Relaxed structures: YNbO4

In YNbO4, every Y atom was replaced by Sc, La or Lu. Each began in the structure of YNbO4, and the atoms and the lattice relaxed within its symmetry.

YNbO4 (P-4m2), unstable to distortion according to a learned potential, relaxed in LDA (VASP):
{"group": "P-4m2", "cell": {"a": 3.554, "c": 5.279}, "sites": [["Nb", "1a", 0, 0, 0], ["O", "2g", 0, 0.5, 0.2661], ["O", "2g", 0, 0.5, 0.8148], ["Y", "1c", 0.5, 0.5, 0.5]]}

ScNbO4 (P-4m2), unstable to distortion according to a learned potential, relaxed in LDA (VASP):
{"group": "P-4m2", "cell": {"a": 3.479, "c": 5.091}, "sites": [["Nb", "1a", 0, 0, 0], ["O", "2g", 0, 0.5, 0.2902], ["O", "2g", 0, 0.5, 0.8134], ["Sc", "1c", 0.5, 0.5, 0.5]]}

LaNbO4 (P-4m2), unstable to distortion according to a learned potential, relaxed in LDA (VASP):
{"group": "P-4m2", "cell": {"a": 3.607, "c": 5.609}, "sites": [["La", "1c", 0.5, 0.5, 0.5], ["Nb", "1a", 0, 0, 0], ["O", "2g", 0, 0.5, 0.2519], ["O", "2g", 0, 0.5, 0.8296]]}

LaNbO4 (P-4m2), unstable to distortion according to a learned potential, relaxed in PBE (CP2K):
{"group": "P-4m2", "cell": {"a": 3.657, "c": 5.806}, "sites": [["La", "1c", 0.5, 0.5, 0.5], ["Nb", "1a", 0, 0, 0], ["O", "2g", 0, 0.5, 0.2603], ["O", "2g", 0, 0.5, 0.8445]]}

LuNbO4 (P-4m2), unstable to distortion according to a learned potential, relaxed in LDA (VASP):
{"group": "P-4m2", "cell": {"a": 3.534, "c": 5.234}, "sites": [["Lu", "1c", 0.5, 0.5, 0.5], ["Nb", "1a", 0, 0, 0], ["O", "2g", 0, 0.5, 0.2736], ["O", "2g", 0, 0.5, 0.8158]]}

LuNbO4 (P-4m2), unstable to distortion according to a learned potential, relaxed in PBE (CP2K):
{"group": "P-4m2", "cell": {"a": 3.576, "c": 5.396}, "sites": [["Lu", "1c", 0.5, 0.5, 0.5], ["Nb", "1a", 0, 0, 0], ["O", "2g", 0, 0.5, 0.2809], ["O", "2g", 0, 0.5, 0.8294]]}

ScNbO4 (P-4m2), held on the lattice of YNbO4, relaxed in r2SCAN (our DFT code):
{"group": "P-4m2", "cell": {"a": 3.57, "c": 5.396}, "sites": [["Nb", "1a", 0, 0, 0], ["O", "2g", 0, 0.5, 0.3057], ["O", "2g", 0, 0.5, 0.8417], ["Sc", "1c", 0.5, 0.5, 0.5]]}

ScNbO4 (P-4m2), held on the lattice of YNbO4, relaxed in LDA (VASP):
{"group": "P-4m2", "cell": {"a": 3.554, "c": 5.279}, "sites": [["Nb", "1a", 0, 0, 0], ["O", "2g", 0, 0.5, 0.3002], ["O", "2g", 0, 0.5, 0.8301], ["Sc", "1c", 0.5, 0.5, 0.5]]}
